Relaxed structures: Mg2TiSiO6

The Ti and Si atoms of Mg2TiSiO6 were arranged in different patterns on the sites that they share. All patterns used one cell of 20 atoms with 4 of these sites, and the atoms and the lattice relaxed.

Mg2TiSiO6 (R-3), R-3 order with 100% unlike pairs, relaxed in PBEsol (VASP):
{"group": "R-3", "cell": {"a": 4.922, "c": 27.259}, "sites": [["Mg", "6c", 0, 0, 0.1799], ["Mg", "6c", 0, 0, 0.3211], ["O", "18f", 0.0036, 0.3767, 0.2115], ["O", "18f", 0.0124, 0.7161, 0.6212], ["Si", "6c", 0, 0, 0.4237], ["Ti", "6c", 0, 0, 0.0753]]}

Mg2TiSiO6 (R-3), R-3 order with 0% unlike pairs, relaxed in r2SCAN (VASP):
{"group": "R-3", "cell": {"a": 4.886, "c": 27.532}, "sites": [["Mg", "6c", 0, 0, 0.0694], ["Mg", "6c", 0, 0, 0.4258], ["O", "18f", 0.0115, 0.382, 0.036], ["O", "18f", 0.0165, 0.3132, 0.8747], ["Si", "6c", 0, 0, 0.3281], ["Ti", "6c", 0, 0, 0.1775]]}

Mg2TiSiO6 (R-3), R-3 order with 0% unlike pairs, relaxed in PBEsol (VASP):
{"group": "R-3", "cell": {"a": 4.893, "c": 27.557}, "sites": [["Mg", "6c", 0, 0, 0.0736], ["Mg", "6c", 0, 0, 0.4308], ["O", "18f", 0.012, 0.6294, 0.5361], ["O", "18f", 0.0186, 0.705, 0.3745], ["Si", "6c", 0, 0, 0.1717], ["Ti", "6c", 0, 0, 0.3226]]}
